Relaxed structures: Mg2Hg6S5Se3

Biaxial strain was applied to Mg2Hg6S5Se3 in the (11-20) plane. Positive strain is tensile. Indices refer to the conventional cell of the ordered crystal (P3m1). The atoms and the rest of the lattice relaxed, so that the only stress is the imposed one.

Mg2Hg6S5Se3 (P3m1), relaxed in BEEF-vdW (VASP):
{"group": "P3m1", "cell": {"a": 4.301, "c": 28.041}, "sites": [["Hg", "1a", 0, 0, 0.0091], ["Hg", "1a", 0, 0, 0.4883], ["Hg", "1b", "1/3", "2/3", 0.7483], ["Hg", "1c", "2/3", "1/3", 0.2542], ["Hg", "1c", "2/3", "1/3", 0.624], ["Hg", "1c", "2/3", "1/3", 0.8732], ["Mg", "1b", "1/3", "2/3", 0.1346], ["Mg", "1b", "1/3", "2/3", 0.3694], ["S", "1b", "1/3", "2/3", 0.2225], ["S", "1b", "1/3", "2/3", 0.4574], ["S", "1b", "1/3", "2/3", 0.8419], ["S", "1c", "2/3", "1/3", 0.3477], ["S", "1c", "2/3", "1/3", 0.7169], ["Se", "1a", 0, 0, 0.1064], ["Se", "1a", 0, 0, 0.5858], ["Se", "1c", "2/3", "1/3", 0.9706]]}

Mg2Hg6S5Se3 (P3m1), -2.4% biaxial strain in the (11-20) plane, relaxed in r2SCAN (VASP):
{"group": "Cm", "cell": {"a": 7.143, "b": 4.347, "c": 26.786, "beta": 90.0}, "sites": [["Hg", "2a", 0.0004, 0, 0.0074], ["Hg", "2a", 0.0078, 0, 0.4876], ["Hg", "2a", 0.1386, 0.5, 0.8717], ["Hg", "2a", 0.1527, 0.5, 0.6232], ["Hg", "2a", 0.1917, 0.5, 0.2532], ["Hg", "2a", 0.3097, 0, 0.7471], ["Mg", "2a", 0.3412, 0, 0.1335], ["Mg", "2a", 0.3584, 0, 0.3688], ["S", "2a", 0.1519, 0.5, 0.7182], ["S", "2a", 0.1986, 0.5, 0.3488], ["S", "2a", 0.2972, 0, 0.8428], ["S", "2a", 0.3487, 0, 0.224], ["S", "2a", 0.3503, 0, 0.4596], ["Se", "2a", 0.1559, 0.5, 0.9709], ["Se", "2a", 0.4971, 0.5, 0.5871], ["Se", "2a", 0.4998, 0.5, 0.1066]]}

Mg2Hg6S5Se3 (P3m1), -2.4% biaxial strain in the (11-20) plane, relaxed in PBEsol (VASP):
{"group": "Cm", "cell": {"a": 7.106, "b": 4.323, "c": 26.551, "beta": 90.0}, "sites": [["Hg", "2a", 0.0077, 0, 0.4875], ["Hg", "2a", 0.1395, 0.5, 0.871], ["Hg", "2a", 0.1534, 0.5, 0.6231], ["Hg", "2a", 0.1907, 0.5, 0.2535], ["Hg", "2a", 0.3099, 0, 0.7467], ["Hg", "2a", 0.4993, 0.5, 0.0068], ["Mg", "2a", 0.3416, 0, 0.1337], ["Mg", "2a", 0.3584, 0, 0.3688], ["S", "2a", 0.1518, 0.5, 0.7183], ["S", "2a", 0.199, 0.5, 0.3492], ["S", "2a", 0.2981, 0, 0.8426], ["S", "2a", 0.3483, 0, 0.225], ["S", "2a", 0.3499, 0, 0.4604], ["Se", "2a", 0.1554, 0.5, 0.9705], ["Se", "2a", 0.4972, 0.5, 0.5873], ["Se", "2a", 0.4999, 0.5, 0.106]]}

Mg2Hg6S5Se3 (P3m1), -2.4% biaxial strain in the (11-20) plane, relaxed in BEEF-vdW (VASP):
{"group": "Cm", "cell": {"a": 7.271, "b": 4.419, "c": 27.369, "beta": 90.0}, "sites": [["Hg", "2a", 0.0014, 0, 0.0087], ["Hg", "2a", 0.0089, 0, 0.487], ["Hg", "2a", 0.1376, 0.5, 0.8724], ["Hg", "2a", 0.1527, 0.5, 0.6229], ["Hg", "2a", 0.1903, 0.5, 0.2537], ["Hg", "2a", 0.3107, 0, 0.7473], ["Mg", "2a", 0.3402, 0, 0.1343], ["Mg", "2a", 0.359, 0, 0.3685], ["S", "2a", 0.1521, 0.5, 0.7176], ["S", "2a", 0.1982, 0.5, 0.3487], ["S", "2a", 0.2972, 0, 0.8426], ["S", "2a", 0.348, 0, 0.2235], ["S", "2a", 0.3506, 0, 0.458], ["Se", "2a", 0.1571, 0.5, 0.9713], ["Se", "2a", 0.4967, 0.5, 0.5861], ["Se", "2a", 0.4994, 0.5, 0.1077]]}

Mg2Hg6S5Se3 (P3m1), -1.2% biaxial strain in the (11-20) plane, relaxed in r2SCAN (VASP):
{"group": "Cm", "cell": {"a": 7.231, "b": 4.286, "c": 27.115, "beta": 90.0}, "sites": [["Hg", "2a", 0.0012, 0, 0.0076], ["Hg", "2a", 0.0021, 0, 0.4884], ["Hg", "2a", 0.1562, 0.5, 0.8721], ["Hg", "2a", 0.1609, 0.5, 0.6238], ["Hg", "2a", 0.1772, 0.5, 0.2535], ["Hg", "2a", 0.3231, 0, 0.7476], ["Mg", "2a", 0.336, 0, 0.1336], ["Mg", "2a", 0.3436, 0, 0.3694], ["S", "2a", 0.1609, 0.5, 0.7178], ["S", "2a", 0.1802, 0.5, 0.3482], ["S", "2a", 0.3186, 0, 0.8424], ["S", "2a", 0.3391, 0, 0.2234], ["S", "2a", 0.3401, 0, 0.4594], ["Se", "2a", 0.1622, 0.5, 0.9705], ["Se", "2a", 0.4989, 0.5, 0.1058], ["Se", "2a", 0.4996, 0.5, 0.5869]]}

Mg2Hg6S5Se3 (P3m1), -1.2% biaxial strain in the (11-20) plane, relaxed in PBEsol (VASP):
{"group": "Cm", "cell": {"a": 7.193, "b": 4.263, "c": 26.878, "beta": 90.0}, "sites": [["Hg", "2a", 0, 0, 0.4884], ["Hg", "2a", 0.0023, 0, 0.0069], ["Hg", "2a", 0.1603, 0.5, 0.8714], ["Hg", "2a", 0.1625, 0.5, 0.6237], ["Hg", "2a", 0.1734, 0.5, 0.2537], ["Hg", "2a", 0.3264, 0, 0.7472], ["Mg", "2a", 0.3347, 0, 0.1338], ["Mg", "2a", 0.3408, 0, 0.3694], ["S", "2a", 0.164, 0.5, 0.7179], ["S", "2a", 0.1776, 0.5, 0.3485], ["S", "2a", 0.3224, 0, 0.8422], ["S", "2a", 0.3358, 0, 0.2244], ["S", "2a", 0.3381, 0, 0.4603], ["Se", "2a", 0.0009, 0, 0.5872], ["Se", "2a", 0.1635, 0.5, 0.97], ["Se", "2a", 0.4975, 0.5, 0.1051]]}

Mg2Hg6S5Se3 (P3m1), -1.2% biaxial strain in the (11-20) plane, relaxed in BEEF-vdW (VASP):
{"group": "Cm", "cell": {"a": 7.361, "b": 4.359, "c": 27.705, "beta": 90.0}, "sites": [["Hg", "2a", 0.0001, 0, 0.0089], ["Hg", "2a", 0.0048, 0, 0.4877], ["Hg", "2a", 0.1522, 0.5, 0.8727], ["Hg", "2a", 0.1586, 0.5, 0.6234], ["Hg", "2a", 0.1791, 0.5, 0.254], ["Hg", "2a", 0.3204, 0, 0.7478], ["Mg", "2a", 0.3386, 0, 0.1345], ["Mg", "2a", 0.3464, 0, 0.369], ["S", "2a", 0.1579, 0.5, 0.7172], ["S", "2a", 0.1825, 0.5, 0.3482], ["S", "2a", 0.3155, 0, 0.8422], ["S", "2a", 0.3414, 0, 0.223], ["S", "2a", 0.342, 0, 0.4578], ["Se", "2a", 0.0015, 0, 0.107], ["Se", "2a", 0.1615, 0.5, 0.9709], ["Se", "2a", 0.4974, 0.5, 0.586]]}

Mg2Hg6S5Se3 (P3m1), +1.2% biaxial strain in the (11-20) plane, relaxed in r2SCAN (VASP):
{"group": "Cm", "cell": {"a": 7.406, "b": 4.167, "c": 27.774, "beta": 90.0}, "sites": [["Hg", "2a", 0.001, 0, 0.9921], ["Hg", "2a", 0.0011, 0, 0.51], ["Hg", "2a", 0.158, 0.5, 0.2514], ["Hg", "2a", 0.3262, 0, 0.1271], ["Hg", "2a", 0.3289, 0, 0.3751], ["Hg", "2a", 0.3418, 0, 0.7458], ["Mg", "2a", 0.1687, 0.5, 0.8661], ["Mg", "2a", 0.1748, 0.5, 0.6297], ["S", "2a", 0.1553, 0.5, 0.1584], ["S", "2a", 0.1708, 0.5, 0.7776], ["S", "2a", 0.1721, 0.5, 0.541], ["S", "2a", 0.3289, 0, 0.2829], ["S", "2a", 0.3443, 0, 0.6529], ["Se", "2a", 0.0004, 0, 0.4133], ["Se", "2a", 0.3292, 0, 0.0304], ["Se", "2a", 0.4986, 0.5, 0.8956]]}

Mg2Hg6S5Se3 (P3m1), +1.2% biaxial strain in the (11-20) plane, relaxed in PBEsol (VASP):
{"group": "Cm", "cell": {"a": 7.368, "b": 4.146, "c": 27.531, "beta": 90.0}, "sites": [["Hg", "2a", 0.0004, 0, 0.5098], ["Hg", "2a", 0.0015, 0, 0.993], ["Hg", "2a", 0.1596, 0.5, 0.2518], ["Hg", "2a", 0.3274, 0, 0.1278], ["Hg", "2a", 0.3294, 0, 0.3751], ["Hg", "2a", 0.3401, 0, 0.7457], ["Mg", "2a", 0.1684, 0.5, 0.866], ["Mg", "2a", 0.1735, 0.5, 0.6294], ["S", "2a", 0.1566, 0.5, 0.1586], ["S", "2a", 0.1693, 0.5, 0.7767], ["S", "2a", 0.1714, 0.5, 0.5398], ["S", "2a", 0.3303, 0, 0.2827], ["S", "2a", 0.3433, 0, 0.6527], ["Se", "2a", 0.0008, 0, 0.4128], ["Se", "2a", 0.3298, 0, 0.031], ["Se", "2a", 0.4982, 0.5, 0.8965]]}

Mg2Hg6S5Se3 (P3m1), +1.2% biaxial strain in the (11-20) plane, relaxed in BEEF-vdW (VASP):
{"group": "Cm", "cell": {"a": 7.539, "b": 4.246, "c": 28.378, "beta": 90.0}, "sites": [["Hg", "2a", 0.0006, 0, 0.9906], ["Hg", "2a", 0.002, 0, 0.5112], ["Hg", "2a", 0.1573, 0.5, 0.2513], ["Hg", "2a", 0.3244, 0, 0.1265], ["Hg", "2a", 0.3281, 0, 0.3756], ["Hg", "2a", 0.3423, 0, 0.7455], ["Mg", "2a", 0.1703, 0.5, 0.8651], ["Mg", "2a", 0.1752, 0.5, 0.6303], ["S", "2a", 0.1542, 0.5, 0.1584], ["S", "2a", 0.1717, 0.5, 0.7779], ["S", "2a", 0.1725, 0.5, 0.5429], ["S", "2a", 0.3279, 0, 0.2834], ["S", "2a", 0.3444, 0, 0.6528], ["Se", "2a", 0.0004, 0, 0.894], ["Se", "2a", 0.3291, 0, 0.0297], ["Se", "2a", 0.4995, 0.5, 0.4144]]}

Mg2Hg6S5Se3 (P3m1), +2.4% biaxial strain in the (11-20) plane, relaxed in r2SCAN (VASP):
{"group": "Cm", "cell": {"a": 7.494, "b": 4.115, "c": 28.103, "beta": 90.0}, "sites": [["Hg", "2a", 0.0035, 0, 0.5095], ["Hg", "2a", 0.1481, 0.5, 0.251], ["Hg", "2a", 0.3177, 0, 0.1267], ["Hg", "2a", 0.3238, 0, 0.3748], ["Hg", "2a", 0.3519, 0, 0.7456], ["Hg", "2a", 0.4998, 0.5, 0.992], ["Mg", "2a", 0.1721, 0.5, 0.8659], ["Mg", "2a", 0.1838, 0.5, 0.6292], ["S", "2a", 0.1432, 0.5, 0.1588], ["S", "2a", 0.1766, 0.5, 0.778], ["S", "2a", 0.1785, 0.5, 0.5412], ["S", "2a", 0.323, 0, 0.2833], ["S", "2a", 0.3558, 0, 0.6534], ["Se", "2a", 0.3237, 0, 0.0307], ["Se", "2a", 0.4989, 0.5, 0.8962], ["Se", "2a", 0.4997, 0.5, 0.4134]]}

Mg2Hg6S5Se3 (P3m1), +2.4% biaxial strain in the (11-20) plane, relaxed in PBEsol (VASP):
{"group": "Cm", "cell": {"a": 7.455, "b": 4.093, "c": 27.857, "beta": 90.0}, "sites": [["Hg", "2a", 0.0039, 0, 0.5091], ["Hg", "2a", 0.1482, 0.5, 0.2514], ["Hg", "2a", 0.3175, 0, 0.1275], ["Hg", "2a", 0.3242, 0, 0.3746], ["Hg", "2a", 0.3512, 0, 0.7455], ["Hg", "2a", 0.4995, 0.5, 0.993], ["Mg", "2a", 0.1723, 0.5, 0.866], ["Mg", "2a", 0.1838, 0.5, 0.629], ["S", "2a", 0.1431, 0.5, 0.1589], ["S", "2a", 0.1763, 0.5, 0.7771], ["S", "2a", 0.1787, 0.5, 0.5399], ["S", "2a", 0.3229, 0, 0.283], ["S", "2a", 0.3561, 0, 0.6532], ["Se", "2a", 0.3236, 0, 0.0313], ["Se", "2a", 0.4988, 0.5, 0.8972], ["Se", "2a", 0.4998, 0.5, 0.4128]]}

Mg2Hg6S5Se3 (P3m1), +2.4% biaxial strain in the (11-20) plane, relaxed in BEEF-vdW (VASP):
{"group": "Cm", "cell": {"a": 7.629, "b": 4.199, "c": 28.715, "beta": 90.0}, "sites": [["Hg", "2a", 0.0002, 0, 0.9904], ["Hg", "2a", 0.0037, 0, 0.5108], ["Hg", "2a", 0.1492, 0.5, 0.251], ["Hg", "2a", 0.317, 0, 0.1262], ["Hg", "2a", 0.3237, 0, 0.3753], ["Hg", "2a", 0.3505, 0, 0.7453], ["Mg", "2a", 0.1737, 0.5, 0.8649], ["Mg", "2a", 0.1827, 0.5, 0.63], ["S", "2a", 0.1436, 0.5, 0.1587], ["S", "2a", 0.1765, 0.5, 0.7782], ["S", "2a", 0.1777, 0.5, 0.5431], ["S", "2a", 0.323, 0, 0.2837], ["S", "2a", 0.3538, 0, 0.6532], ["Se", "2a", 0.001, 0, 0.8944], ["Se", "2a", 0.3248, 0, 0.0299], ["Se", "2a", 0.499, 0.5, 0.4145]]}

Mg2Hg6S5Se3 (P3m1), +2.4% biaxial strain in the (11-20) plane, other dimensions held, relaxed in r2SCAN (VASP):
{"group": "Cm", "cell": {"a": 7.494, "b": 4.225, "c": 28.103, "beta": 90.0}, "sites": [["Hg", "2a", 0.0001, 0, 0.9926], ["Hg", "2a", 0.0021, 0, 0.5097], ["Hg", "2a", 0.1588, 0.5, 0.2516], ["Hg", "2a", 0.3259, 0, 0.1273], ["Hg", "2a", 0.3293, 0, 0.3753], ["Hg", "2a", 0.3407, 0, 0.7459], ["Mg", "2a", 0.1688, 0.5, 0.8661], ["Mg", "2a", 0.1745, 0.5, 0.6293], ["S", "2a", 0.1558, 0.5, 0.1585], ["S", "2a", 0.1705, 0.5, 0.7776], ["S", "2a", 0.1724, 0.5, 0.5406], ["S", "2a", 0.3291, 0, 0.2829], ["S", "2a", 0.3434, 0, 0.6531], ["Se", "2a", 0.0004, 0, 0.4128], ["Se", "2a", 0.3289, 0, 0.0304], ["Se", "2a", 0.4992, 0.5, 0.8959]]}

Mg2Hg6S5Se3 (P3m1), +2.4% biaxial strain in the (11-20) plane, other dimensions held, relaxed in PBEsol (VASP):
{"group": "Cm", "cell": {"a": 7.455, "b": 4.204, "c": 27.857, "beta": 90.0}, "sites": [["Hg", "2a", 0.0007, 0, 0.9936], ["Hg", "2a", 0.0014, 0, 0.5094], ["Hg", "2a", 0.1597, 0.5, 0.2518], ["Hg", "2a", 0.3271, 0, 0.128], ["Hg", "2a", 0.3297, 0, 0.3751], ["Hg", "2a", 0.3398, 0, 0.7459], ["Mg", "2a", 0.1686, 0.5, 0.8662], ["Mg", "2a", 0.1735, 0.5, 0.629], ["S", "2a", 0.1568, 0.5, 0.1586], ["S", "2a", 0.1696, 0.5, 0.7768], ["S", "2a", 0.1718, 0.5, 0.5393], ["S", "2a", 0.3298, 0, 0.2826], ["S", "2a", 0.3427, 0, 0.653], ["Se", "2a", 0.0006, 0, 0.4123], ["Se", "2a", 0.3295, 0, 0.031], ["Se", "2a", 0.4988, 0.5, 0.897]]}

Mg2Hg6S5Se3 (P3m1), +2.4% biaxial strain in the (11-20) plane, other dimensions held, relaxed in BEEF-vdW (VASP):
{"group": "Cm", "cell": {"a": 7.629, "b": 4.301, "c": 28.715, "beta": 90.0}, "sites": [["Hg", "2a", 0.0001, 0, 0.9908], ["Hg", "2a", 0.0029, 0, 0.5111], ["Hg", "2a", 0.1584, 0.5, 0.2515], ["Hg", "2a", 0.3246, 0, 0.1266], ["Hg", "2a", 0.3289, 0, 0.3759], ["Hg", "2a", 0.3415, 0, 0.7455], ["Mg", "2a", 0.1686, 0.5, 0.865], ["Mg", "2a", 0.1754, 0.5, 0.6301], ["S", "2a", 0.155, 0.5, 0.1584], ["S", "2a", 0.1713, 0.5, 0.7779], ["S", "2a", 0.1729, 0.5, 0.5428], ["S", "2a", 0.3284, 0, 0.2834], ["S", "2a", 0.344, 0, 0.653], ["Se", "2a", 0.3289, 0, 0.0295], ["Se", "2a", 0.4992, 0.5, 0.894], ["Se", "2a", 0.5, 0.5, 0.4141]]}
